Crystal record: Hf3NbAl2C2 (P3m1)

Hf3NbAl2C2 was built from Ti3NbAl2C2 (P3m1) by replacing Ti by Hf.

GPAW relaxed the cell in PBE, with GPAW's PBE PAW data sets, plane waves to 550 eV, Gaussian smearing of 0.1 eV. A copy was also relaxed with the machine-learned potential PET-OMAD-S.

Computing times, on virtual CPUs of a shared server
Method | k-points | One run
PBE (GPAW) | 13×13×3 | 2.5 min on 6 CPUs
r2SCAN (VASP) | 13×13×3 | not given
PET-OMAD-S | n/a | under 1 s on 1 CPU
One run is the wall time to compute the 8-atom cell from scratch, at fixed geometry with those k-points, plus any analysis of its bands, orbitals and charges, which differs between methods.

The density of states is a broadened average over interpolated bands, and can be 20% or more from the value at the Fermi level itself. The formation energy's elemental references include diamond-cubic C.

The crystal is trigonal (P3m1). Its primitive cell in POSCAR format:
Hf3NbAl2C2
1.0
1.6134 -2.7945 0
-3.2268 0 0
0 0 -14.3433
C Al Hf Nb
2 2 3 1
Direct
0.3333 0.6667 0.5057
0.3333 0.6667 0.998
0 0 0.251
0.6667 0.3333 0.7445
0.6667 0.3333 0.416
0.6667 0.3333 0.0865
0 0 0.9084
0 0 0.5898

Method | Formation energy (eV/atom) | Volume per atom (Å³) | Bulk modulus (GPa) | Density of states at E_F (states/eV per atom)
PBE | −0.686 | 16.17 | n/a | 0.33
PET-OMAD-S | −0.688 | 15.73 | 135 | n/a

It has no band gap in PBE, and the states at the Fermi level are mainly Hf d and Nb d.

At 0 K, PET-OMAD-S finds no imaginary vibration in a supercell of 32 atoms.